Orthorhombic SrPb3Se4 from first principles

This crystal was derived from SrPb3S4 (Cmmm) by replacing S by Se.

How was it computed?
Our DFT code relaxed the cell in r2SCAN, with our DFT code's soft PAW datasets, plane waves to 500 eV, Gaussian smearing of 0.02 eV. That geometry also served for the hybrid HSE06 (VASP). A copy was also relaxed with PBEsol (our DFT code).

Computing times, on virtual CPUs of a shared AMD EPYC server
Method | k-points | One run
r2SCAN (our DFT code) | 4×4×6 | 72 s on 1 CPU
PBEsol (our DFT code) | 4×4×6 | 39 s on 1 CPU
HLE17 (VASP) | 4×4×6 | not given
mBJ (VASP) | 4×4×6 | not given
HSE06 (VASP) | 2×2×4 | not given
RS-DDH (our DFT code) | 2×2×4 | 55 s on 1 CPU
One run is the wall time to compute the 8-atom cell from scratch, at fixed geometry with those k-points, plus any analysis of its bands, orbitals and charges, which differs between methods. One run of RS-DDH (our DFT code) leaves out the run for its permittivity.

Spin-orbit coupling is left out of the properties listed below, though the crystal holds Pb.

What does the calculation predict?
Band gap (eV): r2SCAN gives 1.03, HSE06 gives 1.20, PBEsol gives 0.57
Formation energy (eV/atom): r2SCAN gives −1.099, PBEsol gives −0.916
Volume per atom (Å³): r2SCAN gives 29.92, PBEsol gives 28.86
Bulk modulus (GPa): PBEsol gives 52
Shear modulus (GPa): PBEsol gives 28
Debye temperature from elasticity (K): PBEsol gives 210

In r2SCAN the gap is direct; the valence edge is mainly Se p and Pb s; the conduction edge is mainly Pb p.

What is known of its stability?
At 0 K, r2SCAN finds a vibration that is very soft or unstable, though PBEsol finds no imaginary vibration at the zone centre.

Where are the atoms?
The crystal is orthorhombic (Cmmm). Its primitive cell in extended XYZ format, in Å:
8
Lattice="4.3928 -6.2081 0 4.3928 6.2081 0 0 0 4.3888" pbc="T T T"
Se 2.197 0 2.194
Se 6.588 0 2.194
Se 4.393 -3.103 0
Se 4.393 3.103 0
Sr 0 0 0
Pb 4.393 0 0
Pb 2.196 3.104 2.194
Pb 2.196 -3.104 2.194

Sr has 6 Se at 3.11 Å; Pb has 6 Se at 3.10 Å.